Relaxed structures: CoCuAl3

Biaxial strain was applied to CoCuAl3 in the (001) plane. Positive strain is tensile. The atoms and the rest of the lattice relaxed, so that the only stress is the imposed one.

CoCuAl3 (I4mm), -2% biaxial strain in the (001) plane, relaxed in PBEsol (VASP):
{"group": "I4mm", "cell": {"a": 2.782, "c": 16.565}, "sites": [["Al", "2a", 0, 0, 0.4185], ["Al", "2a", 0, 0, 0.5921], ["Al", "2a", 0, 0, 0.7916], ["Co", "2a", 0, 0, 0.0063], ["Cu", "2a", 0, 0, 0.1913]]}

CoCuAl3 (I4mm), -1% biaxial strain in the (001) plane, relaxed in PBEsol (VASP):
{"group": "I4mm", "cell": {"a": 2.811, "c": 16.248}, "sites": [["Al", "2a", 0, 0, 0.4182], ["Al", "2a", 0, 0, 0.5924], ["Al", "2a", 0, 0, 0.7917], ["Co", "2a", 0, 0, 0.0061], ["Cu", "2a", 0, 0, 0.1916]]}

CoCuAl3 (I4mm), +1% biaxial strain in the (001) plane, relaxed in PBEsol (VASP):
{"group": "I4mm", "cell": {"a": 2.868, "c": 15.802}, "sites": [["Al", "2a", 0, 0, 0.418], ["Al", "2a", 0, 0, 0.5928], ["Al", "2a", 0, 0, 0.7916], ["Co", "2a", 0, 0, 0.0052], ["Cu", "2a", 0, 0, 0.1925]]}

CoCuAl3 (I4mm), +2% biaxial strain in the (001) plane, relaxed in PBEsol (VASP):
{"group": "I4mm", "cell": {"a": 2.896, "c": 15.535}, "sites": [["Al", "2a", 0, 0, 0.4175], ["Al", "2a", 0, 0, 0.593], ["Al", "2a", 0, 0, 0.792], ["Co", "2a", 0, 0, 0.004], ["Cu", "2a", 0, 0, 0.1935]]}

CoCuAl3 (I4mm), +2% biaxial strain in the (001) plane, other dimensions held, relaxed in PBEsol (VASP):
{"group": "I4mm", "cell": {"a": 2.896, "c": 16.024}, "sites": [["Al", "2a", 0, 0, 0.419], ["Al", "2a", 0, 0, 0.5924], ["Al", "2a", 0, 0, 0.7909], ["Co", "2a", 0, 0, 0.0059], ["Cu", "2a", 0, 0, 0.1917]]}
